Relaxed structures: PtCuAl4

In PtCuAl4, one Al atom in 16 was replaced by Cd or In. All runs used one cell of 24 atoms, in which the atoms and the lattice relaxed.

PtCuAl4 (I422), relaxed in PBE (VASP):
{"group": "I422", "cell": {"a": 6.135, "c": 4.994}, "sites": [["Al", "8j", 0.1559, 0.3441, 0.25], ["Cu", "2a", 0, 0, 0], ["Pt", "2b", 0, 0, 0.5]]}

Cd substituting for Al in PtCuAl4 (I422), 1 in 16, relaxed in PBE (VASP):
24
Lattice="6.1514 0.0205 4.9932 6.1894 0.0585 -5.0389 0.0585 6.1894 -5.0389" pbc="T T T"
Pt 6.201 6.143 -7.544
Al 7.207 4.089 -6.324
Al 4.087 5.26 -6.318
Cu 6.246 6.225 -5.05
Al 4.064 0.977 -3.794
Cd 7.047 2.296 -3.796
Al 11.477 4.076 -3.819
Al 5.043 4.3 -3.796
Al 2.163 5.243 -3.774
Al 8.366 5.279 -3.799
Cu 9.353 3.173 -2.564
Cu 3.118 3.097 -2.543
Al 2.15 0.991 -1.277
Al 8.294 1.004 -1.277
Al 5.255 2.136 -1.269
Al 11.39 2.181 -1.319
Al 7.183 4.105 -1.281
Al 4.084 5.256 -1.275
Pt 9.273 3.132 -0.062
Pt 3.2 3.142 -0.049
Cu 6.191 6.142 -0.035
Al 4.042 0.991 1.22
Al 7.204 2.102 1.22
Pt 6.173 0.032 2.501

In substituting for Al in PtCuAl4 (I422), 1 in 16, relaxed in PBE (VASP):
24
Lattice="6.149 0.0051 4.99 6.205 0.061 -5.0572 0.061 6.205 -5.0572" pbc="T T T"
Pt 6.223 6.18 -7.582
Al 7.222 4.111 -6.382
Al 4.116 5.261 -6.336
Cu 6.256 6.228 -5.08
Al 11.475 4.092 -3.852
Al 4.064 0.986 -3.808
In 7.064 2.293 -3.818
Al 5.085 4.272 -3.818
Al 2.173 5.245 -3.788
Al 8.371 5.293 -3.829
Cu 3.129 3.101 -2.556
Cu 9.355 3.171 -2.586
Al 11.396 2.183 -1.352
Al 2.171 0.976 -1.306
Al 8.32 0.982 -1.273
Al 5.246 2.135 -1.254
Al 7.179 4.111 -1.294
Al 4.096 5.241 -1.3
Pt 3.177 3.134 -0.054
Pt 9.271 3.124 -0.081
Cu 6.191 6.151 -0.061
Al 4.051 0.979 1.209
Al 7.179 2.122 1.205
Pt 6.177 0.03 2.492

In substituting for Al in PtCuAl4 (I422), 1 in 16, relaxed in r2SCAN (VASP):
24
Lattice="6.1032 0.0033 4.9197 6.1595 0.0597 -4.987 0.0597 6.1595 -4.987" pbc="T T T"
Pt 6.177 6.138 -7.481
Al 7.179 4.091 -6.295
Al 4.087 5.218 -6.255
Cu 6.207 6.177 -5.012
Al 4.034 0.983 -3.757
In 7.012 2.275 -3.766
Al 11.388 4.061 -3.799
Al 5.038 4.248 -3.766
Al 8.304 5.253 -3.774
Al 2.157 5.2 -3.734
Cu 9.281 3.143 -2.551
Cu 3.109 3.079 -2.519
Al 2.151 0.973 -1.285
Al 8.254 0.976 -1.259
Al 11.297 2.154 -1.334
Al 7.136 4.093 -1.277
Al 4.069 5.199 -1.276
Al 5.196 2.108 -1.236
Pt 3.149 3.109 -0.05
Pt 9.201 3.1 -0.082
Cu 6.146 6.109 -0.06
Al 4.027 0.97 1.19
Al 7.142 2.088 1.188
Pt 6.13 0.029 2.458
